Relaxed structures: TiIrO4

One point defect at a time was put into TiIrO4: O vacancy (next to 2 Ir and 1 Ti); Ti vacancy. The perfect cell has 24 atoms. Its lattice was held, and the atoms relaxed.

A neutral O vacancy (next to 2 Ir and 1 Ti) in TiIrO4 (Cmmm), 24-atom cell, relaxed in PBE (VASP):
{"group": "Imm2", "cell": {"a": 6.483, "b": 12.367, "c": 6.532}, "sites": [["Ir", "4d", 0, 0.1181, 0.997], ["Ir", "4d", 0, 0.3736, 0.9995], ["O", "2a", 0, 0, 0.1945], ["O", "2b", 0, 0.5, 0.1922], ["O", "2b", 0, 0.5, 0.8045], ["O", "4d", 0, 0.2463, 0.8075], ["O", "4d", 0, 0.2512, 0.1975], ["O", "8e", 0.1918, 0.1222, 0.5042], ["O", "8e", 0.1928, 0.3754, 0.4999], ["Ti", "2a", 0, 0, 0.4902], ["Ti", "2b", 0, 0.5, 0.4973], ["Ti", "4d", 0, 0.2531, 0.4982]]}

A neutral Ti vacancy in TiIrO4 (Cmmm), 24-atom cell, relaxed in PBE (VASP):
{"group": "Immm", "cell": {"a": 6.483, "b": 6.532, "c": 12.367}, "sites": [["Ir", "4i", 0, 0, 0.1214], ["Ir", "4i", 0, 0, 0.3729], ["O", "4g", 0, 0.1829, 0], ["O", "4h", 0, 0.1879, 0.5], ["O", "8l", 0, 0.1924, 0.2476], ["O", "8m", 0.1927, 0.5, 0.3776], ["O", "8m", 0.2088, 0.5, 0.1392], ["Ti", "2b", 0, 0.5, 0.5], ["Ti", "4j", 0, 0.5, 0.2386]]}
